Crystal record: Pt2Zn (Fd-3m)

Pt2Zn was derived from Pt2Ag (Fd-3m) by replacing Ag by Cu, then replacing Cu by Zn.

The geometry is from r2SCAN (our DFT code, 500 eV cutoff) under symmetry constraints. Values from the hybrid HSE06 (our DFT code), PBEsol (GPAW) and r2SCAN+SOC (our DFT code) follow a separate relaxation.

Computing times, on virtual CPUs of a shared AMD EPYC server
Method | k-points | One run
r2SCAN (our DFT code) | 9×9×9 | 38 s on 1 CPU
r2SCAN (GPAW) | 9×9×9 | not given
PBEsol (GPAW) | 9×9×9 | not given
r2SCAN+SOC (our DFT code) | 9×9×9 | 71 s on 1 CPU
SCAN+rVV10 (VASP) | 9×9×9 | not given
HSE06 (our DFT code) | 7×7×7 | 64 s on 4 CPUs
One run is the wall time to compute the 6-atom cell from scratch, at fixed geometry with those k-points, plus any analysis of its bands, orbitals and charges, which differs between methods.

A machine-learned potential finds that this structure, once disturbed, distorts and gains at least 348 meV per atom. HSE06 tends to make a metal's bands too wide and its moments too large, so a GGA is often nearer to measurement. The density of states is a broadened average over interpolated bands, and can be 20% or more from the value at the Fermi level itself.

The crystal is cubic, Fd-3m (No. 227, origin choice 1), with a = 7.375 Å. Its sites are Zn 8b (0, 0, 1/2); Pt 16c (0.125, 0.125, 0.125).

At 0 K, PBEsol finds it unstable, with imaginary vibration at the zone centre (down to 93i cm⁻¹).

Formation energy (eV/atom): r2SCAN gives −0.007, HSE06 gives −0.097, PBEsol gives 0.061, r2SCAN+SOC gives 0.004
Volume per atom (Å³): r2SCAN gives 16.71, HSE06 gives 16.73, PBEsol gives 16.47, r2SCAN+SOC gives 16.68
Density of states at E_F (states/eV per atom): r2SCAN gives 0.87, HSE06 gives 0.71, PBEsol gives 0.97, r2SCAN+SOC gives 0.79
Highest phonon at Γ (cm⁻¹): HSE06 gives 277, PBEsol gives 285

It has no band gap in r2SCAN, and the states at the Fermi level are mainly Pt d. It has none in HSE06 either.